Relaxed structures: GaAl2BN4

In GaAl2BN4, every Al atom was replaced by Sc or In. Each began in the structure of GaAl2BN4, and the atoms and the lattice relaxed within its symmetry.

GaSc2BN4 (Pm), unstable to distortion according to a learned potential, relaxed in PBE:
{"group": "Pm", "cell": {"a": 5.071, "b": 3.356, "c": 5.557, "beta": 93.31}, "sites": [["B", "1a", 0.9735, 0, 0.8715], ["Ga", "1b", 0.999, 0.5, 0.3406], ["N", "1a", 0.0793, 0, 0.1373], ["N", "1a", 0.6872, 0, 0.8218], ["N", "1b", 0.1067, 0.5, 0.708], ["N", "1b", 0.6119, 0.5, 0.3161], ["Sc", "1a", 0.4961, 0, 0.1402], ["Sc", "1b", 0.5264, 0.5, 0.6645]]}

GaIn2BN4 (Pm), unstable to distortion according to a learned potential, relaxed in PBE:
{"group": "Pm", "cell": {"a": 5.348, "b": 3.317, "c": 5.575, "beta": 91.28}, "sites": [["B", "1a", 0.9784, 0, 0.8611], ["Ga", "1b", 0.992, 0.5, 0.3337], ["In", "1a", 0.4894, 0, 0.1489], ["In", "1b", 0.5014, 0.5, 0.6775], ["N", "1a", 0.0867, 0, 0.1245], ["N", "1a", 0.7026, 0, 0.828], ["N", "1b", 0.0951, 0.5, 0.6972], ["N", "1b", 0.6344, 0.5, 0.3292]]}

GaSc2BN4 (Pm), held on the lattice of GaAl2BN4, relaxed in PBE:
{"group": "Pm", "cell": {"a": 4.859, "b": 3.02, "c": 5.271, "beta": 90.33}, "sites": [["B", "1a", 0.9889, 0, 0.8521], ["Ga", "1b", 0.0043, 0.5, 0.3449], ["N", "1a", 0.0805, 0, 0.1326], ["N", "1a", 0.6922, 0, 0.8214], ["N", "1b", 0.0927, 0.5, 0.7114], ["N", "1b", 0.6199, 0.5, 0.3271], ["Sc", "1a", 0.4938, 0, 0.1411], ["Sc", "1b", 0.5077, 0.5, 0.6695]]}
